HfNiRhIn (F-43m)

HfNiRhIn was derived from HfRuRhIn (F-43m) by replacing Ru by Ni.

Our DFT code relaxed the cell in r2SCAN, with our DFT code's soft PAW datasets, plane waves to 500 eV, Gaussian smearing of 0.1 eV. A copy was also relaxed with the hybrid HSE06 (our DFT code).

Computing times, on virtual CPUs of a shared AMD EPYC server
Method | k-points | One run
r2SCAN (our DFT code) | 11×11×11 | 40 s on 1 CPU
rSCAN (GPAW) | 11×11×11 | not given
HISS (our DFT code) | 9×9×9 | 35 s on 6 CPUs
HSE06 (our DFT code) | 9×9×9 | 36 s on 6 CPUs
One run is the wall time to compute the 4-atom cell from scratch, at fixed geometry with those k-points, plus any analysis of its bands, orbitals and charges, which differs between methods.

The properties listed below are for a state with no moment on Ni. The plasma energy is the unscreened one, from the bands' slopes on the Fermi surface, which was sampled on a fine grid of its own, and not on the k-mesh. It is not the plasmon's energy, which is shifted by transitions between bands. Among metals that have been measured, Drude fits to optical data mostly come within 10% of such values for simple and noble metals. They are up to about 40% lower for transition metals and their compounds, and lower still for strongly correlated ones. Spin-orbit coupling can matter with Hf: in tests on metals with 5d elements, it lowered the plasma energy by 5% typically and 17% at most. The product ρλ of resistivity and mean free path follows from the Fermi surface alone, which was sampled on a fine grid of its own, and not on the k-mesh. It assumes one mean free path λ for all electrons, and gives neither ρ nor λ by itself. The smaller it is, the less resistivity a thin film's or wire's surfaces add. As a guide to real films it is rough: among metals that have been measured, fits to resistivity against thickness match it for some, and are larger for most, at times tenfold. Spin-orbit coupling can matter with Hf: in tests on W and Pt, it raised ρλ by 10 to 25%. HSE06 tends to make a metal's bands too wide and its moments too large, so a GGA is often nearer to measurement.

The crystal is cubic, F-43m (No. 216), with a = 6.356 Å. Its sites are Ni 4c (1/4, 1/4, 1/4); Rh 4d (1/4, 1/4, 3/4); In 4b (0, 0, 1/2); Hf 4a (0, 0, 0).

Method | Formation energy (eV/atom) | Volume per atom (Å³) | Drude plasma energy (mean over directions), in eV | Resistivity times mean free path, ρλ (mean over directions), in 10⁻¹⁶ Ω m²
r2SCAN | −0.603 | 16.05 | 4.73 | 10.6
HSE06 | −0.678 | 16.07 | n/a | n/a

It has no band gap in r2SCAN, and the states at the Fermi level are mainly Ni d, Rh d and Hf d. It has none in HISS or HSE06 either.

At 0 K, r2SCAN finds no imaginary vibration at the zone centre, though PBEsol in our DFT code finds an imaginary vibration in a supercell of 256 atoms, which may only come from too few k-points.